Relaxed structures: Sr2CaO3

Biaxial strain was applied to Sr2CaO3 in the (0001) plane. Positive strain is tensile. Indices refer to the conventional cell of the ordered crystal (P-3m1). On the cubic axes of the simpler crystal in which Ca and Sr aren't told apart, (0001) is of the type {111}. The atoms and the rest of the lattice relaxed, so that the only stress is the imposed one.

Sr2CaO3 (P-3m1), relaxed in r2SCAN (VASP):
{"group": "P-3m1", "cell": {"a": 3.569, "c": 8.763}, "sites": [["Ca", "1a", 0, 0, 0], ["O", "1b", 0, 0, 0.5], ["O", "2d", "1/3", "2/3", 0.8457], ["Sr", "2d", "1/3", "2/3", 0.3271]]}

Sr2CaO3 (P-3m1), relaxed in PBEsol (VASP):
{"group": "P-3m1", "cell": {"a": 3.545, "c": 8.702}, "sites": [["Ca", "1a", 0, 0, 0], ["O", "1b", 0, 0, 0.5], ["O", "2d", "1/3", "2/3", 0.8458], ["Sr", "2d", "1/3", "2/3", 0.327]]}

Sr2CaO3 (P-3m1), relaxed in rSCAN (VASP):
{"group": "P-3m1", "cell": {"a": 3.561, "c": 8.744}, "sites": [["Ca", "1a", 0, 0, 0], ["O", "1b", 0, 0, 0.5], ["O", "2d", "1/3", "2/3", 0.846], ["Sr", "2d", "1/3", "2/3", 0.3269]]}

Sr2CaO3 (P-3m1), -1% biaxial strain in the (0001) plane, relaxed in r2SCAN (VASP):
{"group": "P-3m1", "cell": {"a": 3.534, "c": 8.819}, "sites": [["Ca", "1a", 0, 0, 0], ["O", "1b", 0, 0, 0.5], ["O", "2d", "1/3", "2/3", 0.8459], ["Sr", "2d", "1/3", "2/3", 0.327]]}

Sr2CaO3 (P-3m1), -1% biaxial strain in the (0001) plane, relaxed in PBEsol (VASP):
{"group": "P-3m1", "cell": {"a": 3.51, "c": 8.759}, "sites": [["Ca", "1a", 0, 0, 0], ["O", "1b", 0, 0, 0.5], ["O", "2d", "1/3", "2/3", 0.8459], ["Sr", "2d", "1/3", "2/3", 0.327]]}

Sr2CaO3 (P-3m1), -1% biaxial strain in the (0001) plane, relaxed in rSCAN (VASP):
{"group": "P-3m1", "cell": {"a": 3.526, "c": 8.8}, "sites": [["Ca", "1a", 0, 0, 0], ["O", "1b", 0, 0, 0.5], ["O", "2d", "1/3", "2/3", 0.8461], ["Sr", "2d", "1/3", "2/3", 0.3269]]}

Sr2CaO3 (P-3m1), -0.5% biaxial strain in the (0001) plane, relaxed in r2SCAN (VASP):
{"group": "P-3m1", "cell": {"a": 3.551, "c": 8.791}, "sites": [["Ca", "1a", 0, 0, 0], ["O", "1b", 0, 0, 0.5], ["O", "2d", "1/3", "2/3", 0.8458], ["Sr", "2d", "1/3", "2/3", 0.3271]]}

Sr2CaO3 (P-3m1), -0.5% biaxial strain in the (0001) plane, relaxed in PBEsol (VASP):
{"group": "P-3m1", "cell": {"a": 3.528, "c": 8.73}, "sites": [["Ca", "1a", 0, 0, 0], ["O", "1b", 0, 0, 0.5], ["O", "2d", "1/3", "2/3", 0.8459], ["Sr", "2d", "1/3", "2/3", 0.327]]}

Sr2CaO3 (P-3m1), -0.5% biaxial strain in the (0001) plane, relaxed in rSCAN (VASP):
{"group": "P-3m1", "cell": {"a": 3.543, "c": 8.771}, "sites": [["Ca", "1a", 0, 0, 0], ["O", "1b", 0, 0, 0.5], ["O", "2d", "1/3", "2/3", 0.8461], ["Sr", "2d", "1/3", "2/3", 0.3269]]}

Sr2CaO3 (P-3m1), +0.5% biaxial strain in the (0001) plane, relaxed in r2SCAN (VASP):
{"group": "P-3m1", "cell": {"a": 3.587, "c": 8.735}, "sites": [["Ca", "1a", 0, 0, 0], ["O", "1b", 0, 0, 0.5], ["O", "2d", "1/3", "2/3", 0.8457], ["Sr", "2d", "1/3", "2/3", 0.3271]]}

Sr2CaO3 (P-3m1), +0.5% biaxial strain in the (0001) plane, relaxed in PBEsol (VASP):
{"group": "P-3m1", "cell": {"a": 3.563, "c": 8.674}, "sites": [["Ca", "1a", 0, 0, 0], ["O", "1b", 0, 0, 0.5], ["O", "2d", "1/3", "2/3", 0.8457], ["Sr", "2d", "1/3", "2/3", 0.327]]}

Sr2CaO3 (P-3m1), +0.5% biaxial strain in the (0001) plane, relaxed in rSCAN (VASP):
{"group": "P-3m1", "cell": {"a": 3.579, "c": 8.715}, "sites": [["Ca", "1a", 0, 0, 0], ["O", "1b", 0, 0, 0.5], ["O", "2d", "1/3", "2/3", 0.846], ["Sr", "2d", "1/3", "2/3", 0.3269]]}

Sr2CaO3 (P-3m1), +1% biaxial strain in the (0001) plane, relaxed in r2SCAN (VASP):
{"group": "P-3m1", "cell": {"a": 3.605, "c": 8.706}, "sites": [["Ca", "1a", 0, 0, 0], ["O", "1b", 0, 0, 0.5], ["O", "2d", "1/3", "2/3", 0.8456], ["Sr", "2d", "1/3", "2/3", 0.3271]]}

Sr2CaO3 (P-3m1), +1% biaxial strain in the (0001) plane, relaxed in PBEsol (VASP):
{"group": "P-3m1", "cell": {"a": 3.581, "c": 8.645}, "sites": [["Ca", "1a", 0, 0, 0], ["O", "1b", 0, 0, 0.5], ["O", "2d", "1/3", "2/3", 0.8456], ["Sr", "2d", "1/3", "2/3", 0.327]]}

Sr2CaO3 (P-3m1), +1% biaxial strain in the (0001) plane, relaxed in rSCAN (VASP):
{"group": "P-3m1", "cell": {"a": 3.597, "c": 8.689}, "sites": [["Ca", "1a", 0, 0, 0], ["O", "1b", 0, 0, 0.5], ["O", "2d", "1/3", "2/3", 0.8459], ["Sr", "2d", "1/3", "2/3", 0.327]]}

Sr2CaO3 (P-3m1), +1% biaxial strain in the (0001) plane, other dimensions held, relaxed in r2SCAN (VASP):
{"group": "P-3m1", "cell": {"a": 3.605, "c": 8.763}, "sites": [["Ca", "1a", 0, 0, 0], ["O", "1b", 0, 0, 0.5], ["O", "2d", "1/3", "2/3", 0.8455], ["Sr", "2d", "1/3", "2/3", 0.3271]]}

Sr2CaO3 (P-3m1), +1% biaxial strain in the (0001) plane, other dimensions held, relaxed in PBEsol (VASP):
{"group": "P-3m1", "cell": {"a": 3.581, "c": 8.702}, "sites": [["Ca", "1a", 0, 0, 0], ["O", "1b", 0, 0, 0.5], ["O", "2d", "1/3", "2/3", 0.8455], ["Sr", "2d", "1/3", "2/3", 0.3271]]}

Sr2CaO3 (P-3m1), +1% biaxial strain in the (0001) plane, other dimensions held, relaxed in rSCAN (VASP):
{"group": "P-3m1", "cell": {"a": 3.597, "c": 8.744}, "sites": [["Ca", "1a", 0, 0, 0], ["O", "1b", 0, 0, 0.5], ["O", "2d", "1/3", "2/3", 0.8458], ["Sr", "2d", "1/3", "2/3", 0.327]]}
